Relaxed structures: Mg2Ga3AlO8

One point defect at a time was put into Mg2Ga3AlO8: O vacancy (site 6 of 6); Ga vacancy (4-fold site); Mg-on-Ga antisite (4-fold site). The perfect cell has 28 atoms. Its lattice was held, and the atoms relaxed.

A neutral O vacancy (site 6 of 6) in Mg2Ga3AlO8 (Cm), 28-atom cell, relaxed in PBE (VASP):
27
Lattice="3.4081 0 -4.8323 0 -5.9174 0 -6.812 0 -4.8068" pbc="T T T"
Al -3.399 -2.959 -9.618
O -4.107 -4.303 -8.455
O -4.107 -1.615 -8.455
O -1.847 -2.959 -8.411
Ga -2.623 -4.373 -7.189
Ga -2.623 -1.545 -7.189
O -0.92 -4.545 -6.073
O -3.382 -2.959 -6.141
O -0.92 -1.372 -6.073
O -3.164 0 -6.107
Ga -0.047 -2.959 -5.43
Ga -5.282 0 -5.054
Al -1.692 0 -4.802
Mg -3.37 -2.959 -4.199
Mg 1.756 0 -4.238
O -2.422 -4.585 -3.666
O -2.422 -1.333 -3.666
O -0.138 0 -3.668
O -0.042 -2.959 -3.535
Ga -0.855 -4.479 -2.434
Mg 1.701 -2.959 -2.42
Ga -0.855 -1.438 -2.434
Mg -3.336 0 -2.426
O -1.639 0 -1.365
O 0.721 -4.314 -1.193
O -1.622 -2.959 -1.201
O 0.721 -1.603 -1.193

A neutral Ga vacancy (4-fold site) in Mg2Ga3AlO8 (Cm), 28-atom cell, spin-polarized, relaxed in PBE (VASP):
27
Lattice="3.4081 0 -4.8323 0 -5.9174 0 -6.812 0 -4.8068" pbc="T T T"
O -4.15 -4.286 -8.442
O -1.855 -2.959 -8.421
O -4.15 -1.632 -8.442
O -1.787 0 -8.141
Ga -2.576 -4.39 -7.238
Mg -5.082 -2.959 -7.246
Ga -2.576 -1.527 -7.238
O -3.336 -2.959 -6.175
O -3.062 0 -6.073
O -0.876 -4.536 -5.991
O -0.876 -1.382 -5.991
Ga -0.067 -2.959 -5.402
Al 3.343 -2.959 -4.755
Al -1.632 0 -4.795
Mg -3.397 -2.959 -4.239
Mg 1.795 0 -4.227
O -2.42 -4.585 -3.665
O -2.42 -1.333 -3.665
O -0.117 0 -3.619
O -0.071 -2.959 -3.529
Ga -0.873 -4.459 -2.431
Ga -0.873 -1.458 -2.431
Mg -3.367 0 -2.419
O -1.614 0 -1.361
O 0.627 -4.115 -1.214
O -1.692 -2.959 -1.203
O 0.627 -1.803 -1.214

A neutral Mg-on-Ga antisite (4-fold site) in Mg2Ga3AlO8 (Cm), 28-atom cell, spin-polarized, relaxed in PBE (VASP):
28
Lattice="3.4081 0 -4.8323 0 -5.9174 0 -6.812 0 -4.8068" pbc="T T T"
Al -3.412 -2.959 -9.621
O -4.135 -4.295 -8.454
O -4.135 -1.622 -8.454
O -1.843 -2.959 -8.449
O -1.745 0 -8.256
Ga -2.564 -4.431 -7.239
Mg -5.105 -2.959 -7.222
Ga -2.564 -1.486 -7.239
O -3.341 -2.959 -6.18
O -0.914 -4.538 -5.99
O -0.914 -1.379 -5.99
O -3.216 0 -6.002
Ga -0.06 -2.959 -5.401
Mg -5.157 0 -5.395
Al -1.698 0 -4.785
Mg -3.356 -2.959 -4.227
Mg 1.752 0 -4.245
O -2.42 -4.578 -3.636
O -2.42 -1.339 -3.636
O -0.136 0 -3.627
O -0.053 -2.959 -3.515
Ga -0.863 -4.463 -2.42
Ga -0.863 -1.454 -2.42
Mg -3.387 0 -2.412
O -1.644 0 -1.358
O 0.687 -4.282 -1.196
O -1.648 -2.959 -1.189
O 0.687 -1.635 -1.196
